Crystal record: ZrNbCB (P4/mmm)

This crystal was derived from ZrNbCN (P4/mmm; itself made from NbN by substitution) by replacing N by B.

How was it computed?
We optimised the atoms and lattice with plane-wave PBEsol in our DFT code, keeping the symmetry. For comparison we relaxed it with the machine-learned potential MACE-MPA-0.

Computing times, on virtual CPUs of a shared Intel Xeon server
Method | k-points | One run
PBEsol (our DFT code) | 13×13×9 | 36 s on 1 CPU
r2SCAN (our DFT code) | 13×13×9 | 56 s on 1 CPU
SCAN+rVV10 (VASP) | 13×13×9 | not given
HSE06 (our DFT code) | 11×11×7 | 47 s on 4 CPUs
RPA@r2SCAN (VASP) | n/a | not given
MACE-MPA-0 | n/a | under 1 s on 1 CPU
PBEsol+DMFT (w2dynamics) | 20×20×14 | not given
One run is the wall time to compute the 4-atom cell from scratch, at fixed geometry with those k-points, plus any analysis of its bands, orbitals and charges, which differs between methods. The RPA's time for a cell covers about twenty starts of its program, on the primitive cell and several k-meshes, which count as one run. DMFT's k-points and times are for primitive cells, which can have fewer atoms, and one run covers its bands and all the iterations of its loop.

The formation energy's elemental references include diamond-cubic C. The plasma energy is the unscreened one, from the bands' slopes on the Fermi surface, which was sampled on a fine grid of its own, and not on the k-mesh. It is not the plasmon's energy, which is shifted by transitions between bands. Among metals that have been measured, Drude fits to optical data mostly come within 10% of such values for simple and noble metals. They are up to about 40% lower for transition metals and their compounds, and lower still for strongly correlated ones. The mean over directions is a root mean square. The resistivity is only the part that phonons cause in a perfect, ordered crystal, by the Boltzmann equation with harmonic phonons and no thermal expansion. In tests, half of 74 compounds measured 1.1 to 2 times r2SCAN's value, or 1.2 to 2.1 times PBEsol's, in part from their defects. A quarter measured more, carbides often several times as much, and a few about a third less than was computed. The mean over directions is the inverse of the mean conductivity, and is near a polycrystal's value.

What does the calculation predict?
Method | Formation energy (eV/atom) | Volume per atom (Å³) | Resistivity from phonons at 300 K (mean over directions), in μΩ cm | Drude plasma energy (mean over directions), in eV
PBEsol | −0.621 | 12.34 | 28.5 | 3.37
MACE-MPA-0 | −0.547 | 12.96 | n/a | n/a

It has no band gap in PBEsol. It has none in HSE06 either. Dynamical mean-field theory (PBEsol+DMFT in w2dynamics; U = 3.1 eV and J = 0.48 eV on Nb d) describes the paramagnet at 600 K. Such results depend on U and J. The paramagnet is a Fermi liquid. It has a mass enhancement of 1.0 and no large unscreened d moment.

What is known of its stability?
At 0 K, PBEsol finds no imaginary vibration in a supercell of 192 atoms. The RPA's numerical error is about 5 meV per atom in a crystal with a clear gap and 15 in one without, or at times three times that, so it doesn't resolve smaller differences. In RPA@r2SCAN (VASP), at the PBEsol geometry and so with some strain energy, this crystal's formation energy from the elements is −0.645 eV/atom.

Where are the atoms?
The crystal is tetragonal (P4/mmm). Its primitive cell in POSCAR format:
ZrNbCB
1.0
3.2756 0 0
0 3.2756 0
0 0 4.5995
C B Zr Nb
1 1 1 1
Direct
0.5 0.5 0.5
0 0 0
0.5 0.5 0
0 0 0.5